Relaxed structures from a DFT study of Sn on Sb's site in Sb2Te3 (R-3m)

They can include metastable forms and reference structures, such as a clean host or a free molecule. Learned potentials proposed many of the starting structures, and made any amorphous part.

A periodic cell (Sb19SnTe30, charge -1), relaxed in r2SCAN+rVV10:
50
Lattice="10.7161 -3.7122 0 -4.2864 2.4748 -10.3073 0 14.8487 0" pbc="T T T"
Sb -2.149 8.659 -8.362
Sb 2.14 8.669 -8.355
Sb 6.418 1.218 -8.32
Sn 2.15 1.25 -8.316
Sb 0.018 4.94 -8.33
Sb 4.27 4.931 -8.34
Sb 6.429 8.654 -8.346
Sb -0.007 12.406 -8.318
Sb 4.287 12.396 -8.318
Sb -2.127 16.066 -8.328
Te -0.029 7.449 -6.652
Te 4.266 7.432 -6.658
Te 4.315 -0.003 -6.597
Te -2.142 3.721 -6.639
Te 6.401 3.728 -6.644
Te 2.119 3.794 -6.608
Te -2.174 11.132 -6.644
Te 6.41 11.141 -6.642
Te 2.121 11.168 -6.631
Te -0.056 14.856 -6.604
Te 6.457 -1.253 -3.684
Te 0.02 2.461 -3.701
Te 4.295 2.456 -3.689
Te 8.595 2.466 -3.684
Te 2.163 6.175 -3.683
Te 6.453 6.184 -3.674
Te 0.025 9.888 -3.682
Te 4.316 9.879 -3.678
Te 8.586 9.879 -3.68
Te 2.161 13.599 -3.693
Sb 8.578 -2.464 -1.983
Sb 2.156 1.233 -1.962
Sb 6.435 1.241 -1.988
Sb -0.011 4.928 -1.963
Sb 4.281 4.959 -1.982
Sb 8.563 4.959 -1.986
Sb 2.136 8.641 -1.984
Sb -0.005 12.39 -1.99
Sb 4.29 12.373 -1.974
Sb 6.427 8.695 -1.942
Te -0.004 0.004 -0.008
Te 4.278 0.008 -0.033
Te 8.58 0 -0.033
Te 2.141 3.714 -0.024
Te 6.428 3.716 -0.007
Te -0.002 7.425 -0.018
Te 4.287 7.431 -0.001
Te 8.576 7.429 -0.004
Te 2.148 11.141 -0.011
Te 6.427 11.143 -0.019

A periodic cell (Sb37SnTe57, charge -1), relaxed in r2SCAN+rVV10:
95
Lattice="-4.2864 9.8991 -10.3073 -15.0026 3.7122 0 -4.2864 12.3739 10.3073" pbc="T T T"
Te -4.288 9.899 -10.305
Sb -17.153 12.375 -8.329
Sb -12.863 12.377 -8.322
Sb -8.579 12.377 -8.328
Te -4.292 7.423 -6.62
Te -15.006 11.141 -6.621
Te -10.722 11.143 -6.619
Te -6.437 11.141 -6.622
Te -12.87 14.847 -6.616
Te -17.153 14.852 -6.622
Te -8.577 14.859 -6.609
Te -10.715 6.189 -3.682
Te -6.425 6.186 -3.682
Te -17.145 9.903 -3.676
Te -12.859 9.902 -3.682
Te -8.571 9.905 -3.681
Te -4.284 9.903 -3.677
Te -15.002 13.618 -3.678
Te -10.721 13.617 -3.685
Te -6.427 13.615 -3.678
Te -17.143 17.326 -3.673
Te -12.872 17.316 -3.67
Te -8.568 17.326 -3.686
Sb -12.863 4.953 -1.982
Sb -8.562 4.958 -1.979
Sb -15.005 8.669 -1.976
Sb -10.709 8.672 -1.98
Sb -6.419 8.671 -1.967
Sb -17.139 12.386 -1.966
Sb -12.842 12.382 -1.984
Sb -19.281 16.083 -1.962
Sb -10.73 16.073 -1.981
Sb -6.433 16.086 -1.981
Sb -17.14 19.802 -1.977
Sb -12.867 19.78 -1.985
Sb -8.584 19.799 -1.987
Sb -4.283 4.988 -1.945
Sb -8.545 12.366 -1.948
Sb -15.02 16.074 -1.946
Te -10.719 3.713 0.002
Te -6.433 3.713 -0.001
Te -2.147 3.715 0
Te -12.86 7.427 0.002
Te -8.573 7.425 0.004
Te -4.292 7.413 -0.019
Te -15.006 11.145 0.01
Te -10.718 11.139 -0.004
Te -6.442 11.142 -0.021
Te -12.854 14.845 0.004
Te -17.139 14.853 -0.007
Te -8.57 14.852 -0.003
Te -19.285 18.56 0.011
Te -14.996 18.563 0.007
Te -10.717 18.561 0.006
Te -21.431 22.274 0.008
Te -17.145 22.276 0.008
Te -12.857 22.278 0.005
Sb -15.009 6.186 1.978
Sb -10.716 6.186 1.983
Sb -6.434 6.212 2.015
Sb -17.143 9.923 2.007
Sb -12.856 9.896 1.978
Sb -8.553 9.884 2.011
Sn -4.288 9.9 2.014
Sb -15.024 13.587 2.014
Sb -10.714 13.606 1.98
Sb -6.413 13.603 2.007
Sb -17.172 17.31 2.009
Sb -12.875 17.314 1.978
Sb -8.579 17.316 1.981
Sb -19.291 21.039 1.977
Sb -15.01 21.032 1.982
Sb -10.722 21.029 1.981
Te -6.479 8.637 3.726
Te -15.002 8.658 3.682
Te -10.727 8.663 3.685
Te -17.102 12.35 3.728
Te -12.845 12.372 3.687
Te -8.568 12.368 3.695
Te -19.291 16.139 3.724
Te -15.009 16.081 3.698
Te -10.718 16.08 3.685
Te -6.438 16.09 3.684
Te -17.143 19.808 3.687
Te -12.863 19.795 3.686
Te -14.985 11.132 6.633
Te -10.713 11.133 6.627
Te -6.422 11.134 6.621
Te -12.853 14.85 6.627
Te -8.571 14.844 6.624
Te -17.143 14.85 6.62
Te -19.288 18.58 6.632
Sb -14.999 13.612 8.328
Sb -10.698 13.629 8.329
Sb -6.441 13.626 8.326

A periodic cell (Sb19SnTe30, charge -1), relaxed in HSE06:
50
Lattice="10.7161 -3.7122 0 -4.2864 2.4748 -10.3073 0 14.8487 0" pbc="T T T"
Sb 6.429 8.648 -8.357
Sb -2.15 8.653 -8.368
Sb 2.145 8.665 -8.365
Sn 2.15 1.246 -8.321
Sb 6.423 1.209 -8.328
Sb 0.021 4.933 -8.333
Sb 4.27 4.931 -8.344
Sb -0.003 12.404 -8.324
Sb 4.296 12.396 -8.32
Sb -2.119 16.06 -8.335
Te -2.145 3.719 -6.666
Te 6.403 3.716 -6.675
Te -0.024 7.448 -6.687
Te 4.273 7.433 -6.688
Te -2.171 11.13 -6.682
Te 6.417 11.135 -6.68
Te 2.127 11.161 -6.663
Te 4.347 -0.023 -6.621
Te 2.124 3.814 -6.63
Te -0.081 14.835 -6.627
Te 6.459 -1.25 -3.651
Te 0.011 2.463 -3.666
Te 4.295 2.464 -3.656
Te 2.168 6.197 -3.658
Te 0.019 9.894 -3.655
Te 2.153 13.602 -3.657
Te 8.585 2.47 -3.649
Te 6.445 6.176 -3.646
Te 4.309 9.888 -3.644
Te 8.584 9.882 -3.646
Sb 8.58 -2.458 -1.971
Sb 2.159 1.239 -1.956
Sb 6.428 1.239 -1.98
Sb -0.01 4.927 -1.957
Sb 4.271 4.964 -1.976
Sb 8.557 4.968 -1.983
Sb 2.13 8.647 -1.976
Sb -0.007 12.393 -1.981
Sb 4.288 12.381 -1.966
Sb 6.424 8.699 -1.937
Te -0.001 0.004 -0.009
Te 4.265 0.014 -0.039
Te 8.589 0.007 -0.04
Te 2.138 3.713 -0.025
Te 6.43 3.717 -0.013
Te 0.001 7.425 -0.019
Te 4.286 7.426 -0.003
Te 8.576 7.429 -0.005
Te 2.149 11.142 -0.006
Te 6.429 11.132 -0.026

A periodic cell (Sb19SnTe30, net moment 1 μB), relaxed in HSE06:
50
Lattice="10.7161 -3.7122 0 -4.2864 2.4748 -10.3073 0 14.8487 0" pbc="T T T"
Sb 6.428 8.645 -8.355
Sb -2.153 8.655 -8.358
Sb 2.137 8.663 -8.356
Sn 2.142 1.241 -8.315
Sb 6.421 1.214 -8.317
Sb 0.011 4.943 -8.324
Sb 4.268 4.93 -8.337
Sb -0.005 12.395 -8.32
Sb 4.286 12.382 -8.317
Sb -2.128 16.06 -8.329
Te 6.412 3.722 -6.663
Te -0.022 7.444 -6.67
Te 4.274 7.424 -6.684
Te -2.167 11.135 -6.67
Te 6.412 11.136 -6.668
Te 4.307 -0.003 -6.618
Te -2.148 3.726 -6.647
Te 2.122 3.766 -6.632
Te 2.125 11.154 -6.649
Te -0.047 14.855 -6.627
Te 6.452 -1.245 -3.67
Te 0.016 2.458 -3.682
Te 4.304 2.462 -3.66
Te 8.594 2.469 -3.667
Te 2.16 6.177 -3.666
Te 6.449 6.192 -3.653
Te 0.017 9.894 -3.666
Te 4.307 9.893 -3.653
Te 8.578 9.898 -3.654
Te 2.155 13.599 -3.673
Sb 8.587 -2.452 -1.981
Sb 2.161 1.236 -1.966
Sb 6.441 1.246 -1.982
Sb -0.007 4.931 -1.968
Sb 4.286 4.968 -1.983
Sb 8.564 4.964 -1.99
Sb 2.139 8.651 -1.992
Sb -0.003 12.394 -1.994
Sb 4.29 12.381 -1.979
Sb 6.43 8.706 -1.94
Te 4.278 0.01 -0.027
Te 8.582 0 -0.03
Te 2.141 3.71 -0.018
Te 6.43 3.717 -0.007
Te -0.004 7.418 -0.018
Te 4.283 7.432 0
Te 8.57 7.426 -0.003
Te 2.144 11.141 -0.009
Te 6.425 11.146 -0.015
Te -0.003 14.848 -0.005

A periodic cell (Sb19SnTe30, charge -1), relaxed in DD-RSH-CAM:
50
Lattice="10.7161 -3.7122 0 -4.2864 2.4748 -10.3073 0 14.8487 0" pbc="T T T"
Sb -2.15 8.655 -8.361
Sb 2.145 8.667 -8.356
Sn 2.15 1.248 -8.313
Sb 6.423 1.212 -8.321
Sb 0.019 4.935 -8.327
Sb 4.272 4.932 -8.338
Sb 6.429 8.65 -8.349
Sb -0.003 12.404 -8.317
Sb 4.294 12.396 -8.313
Sb -2.12 16.063 -8.329
Te 4.27 7.434 -6.657
Te -0.026 7.45 -6.654
Te 4.335 -0.015 -6.591
Te -2.147 3.72 -6.633
Te 6.402 3.719 -6.642
Te 2.123 3.804 -6.601
Te -2.173 11.13 -6.649
Te 6.416 11.137 -6.647
Te 2.124 11.161 -6.629
Te -0.072 14.843 -6.598
Te 6.461 -1.252 -3.684
Te 0.016 2.46 -3.699
Te 4.296 2.462 -3.689
Te 8.588 2.469 -3.681
Te 2.166 6.193 -3.688
Te 6.446 6.179 -3.676
Te 0.022 9.893 -3.688
Te 4.311 9.885 -3.677
Te 8.585 9.88 -3.679
Te 2.155 13.602 -3.691
Sb 8.58 -2.461 -1.98
Sb 2.159 1.237 -1.964
Sb 6.428 1.237 -1.987
Sb -0.01 4.926 -1.964
Sb 4.272 4.962 -1.984
Sb 8.56 4.966 -1.99
Sb 2.131 8.646 -1.984
Sb -0.007 12.391 -1.989
Sb 4.289 12.38 -1.975
Sb 6.425 8.698 -1.943
Te -0.001 0.004 -0.008
Te 4.269 0.011 -0.038
Te 8.585 0.004 -0.037
Te 2.139 3.713 -0.024
Te 6.43 3.717 -0.012
Te -0.001 7.425 -0.018
Te 4.286 7.428 -0.002
Te 8.577 7.429 -0.004
Te 2.148 11.141 -0.007
Te 6.429 11.138 -0.023

A periodic cell (Sb19SnTe30, net moment 1 μB), relaxed in DD-RSH-CAM:
50
Lattice="10.7161 -3.7122 0 -4.2864 2.4748 -10.3073 0 14.8487 0" pbc="T T T"
Sb 2.139 8.663 -8.351
Sn 2.138 1.242 -8.305
Sb 6.42 1.215 -8.306
Sb 0.008 4.946 -8.312
Sb 4.269 4.934 -8.328
Sb 6.425 8.643 -8.35
Sb -2.156 8.656 -8.347
Sb -0.004 12.396 -8.314
Sb 4.286 12.379 -8.308
Sb -2.129 16.061 -8.323
Te 4.272 7.425 -6.651
Te 4.311 -0.005 -6.585
Te -2.154 3.728 -6.613
Te 6.408 3.721 -6.628
Te 2.123 3.775 -6.599
Te -0.021 7.447 -6.635
Te -2.166 11.14 -6.641
Te 6.413 11.137 -6.639
Te 2.121 11.152 -6.618
Te -0.061 14.85 -6.594
Te 6.456 -1.245 -3.703
Te 0.014 2.456 -3.715
Te 4.309 2.46 -3.692
Te 8.593 2.468 -3.698
Te 2.169 6.182 -3.7
Te 6.449 6.182 -3.687
Te 0.017 9.893 -3.701
Te 4.308 9.889 -3.681
Te 8.583 9.899 -3.687
Te 2.154 13.6 -3.702
Sb 8.589 -2.453 -1.989
Sb 2.164 1.24 -1.973
Sb 6.441 1.244 -1.989
Sb -0.004 4.931 -1.977
Sb 4.286 4.966 -1.992
Sb 8.565 4.965 -2
Sb 2.135 8.652 -2.001
Sb -0.001 12.391 -2.003
Sb 4.292 12.382 -1.989
Sb 6.435 8.703 -1.949
Te 4.275 0.012 -0.028
Te 8.583 0.002 -0.033
Te 2.139 3.709 -0.016
Te 6.431 3.717 -0.007
Te -0.005 7.415 -0.018
Te 4.282 7.433 0.001
Te 8.57 7.426 -0.003
Te 2.144 11.142 -0.007
Te 6.425 11.145 -0.018
Te -0.003 14.847 -0.006
